Cubic IrPSe from first principles

IrPSe was modelled from RhPSe (P213) by replacing Rh by Ir.

We optimised the atoms and lattice with plane-wave HSE06 in our DFT code, keeping the symmetry. For comparison we relaxed it with r2SCAN (our DFT code), the hybrid HSEsol+SOC (our DFT code) and the machine-learned potential PET-OMat-S.

Computing times, on virtual CPUs of a shared AMD EPYC server
Method | k-points | One run
HSE06 (our DFT code) | 5×5×5 | 77 s on 4 CPUs
HSE06 (VASP) | 3×3×3 | not given
r2SCAN (our DFT code) | 5×5×5 | 38 s on 1 CPU
mBJ (VASP) | 5×5×5 | not given
OFR2 (VASP) | 5×5×5 | not given
HSEsol+SOC (our DFT code) | 3×3×3 | 2.2 min on 4 CPUs
PET-OMat-S | n/a | under 1 s on 1 CPU
One run is the wall time to compute the 12-atom cell from scratch, at fixed geometry with those k-points, plus any analysis of its bands, orbitals and charges, which differs between methods. Semilocal runs correct the energies, forces and stresses of HSE06 (VASP) and HSEsol+SOC (our DFT code) for a coarse k-mesh, and a single run's time leaves them out.

The formation energy's elemental references include orthorhombic P. HSEsol is HSE06's screened hybrid on PBEsol in place of PBE.

data_IrPSe
_symmetry_space_group_name_H-M 'P213'
_symmetry_Int_Tables_number 198
_cell_length_a 5.798
_cell_length_b 5.798
_cell_length_c 5.798
_cell_angle_alpha 90
_cell_angle_beta 90
_cell_angle_gamma 90
loop_
_atom_site_label
_atom_site_fract_x
_atom_site_fract_y
_atom_site_fract_z
P1 0.1148 0.8852 0.3852
Se1 0.3853 0.3853 0.3853
Ir1 0.0128 0.0128 0.0128

Property | Method and value
Band gap (eV) | HSE06 gives 2.24, r2SCAN gives 1.73, HSEsol+SOC gives 2.11
Formation energy (eV/atom) | HSE06 gives −0.842, r2SCAN gives −0.739, PET-OMat-S gives −0.642
Volume per atom (Å³) | HSE06 gives 16.24, r2SCAN gives 16.51, HSEsol+SOC gives 15.96, PET-OMat-S gives 16.72
Bulk modulus (GPa) | HSEsol+SOC gives 208, PET-OMat-S gives 174
Harmonic-mean electron mass (m_e) | r2SCAN gives 0.608, HSEsol+SOC gives 0.517
Harmonic-mean hole mass (m_e) | r2SCAN gives 0.48, HSEsol+SOC gives 0.43
Shear modulus (GPa) | HSEsol+SOC gives 136, PET-OMat-S gives 113

In HSE06 the gap is indirect; the conduction edge is mainly P p and Se p. Local-orbital vdW-DF2 in the program SIESTA disagrees on the volume per atom, giving 18.53 Å³.

At 0 K, HSE06 finds no imaginary vibration at the zone centre.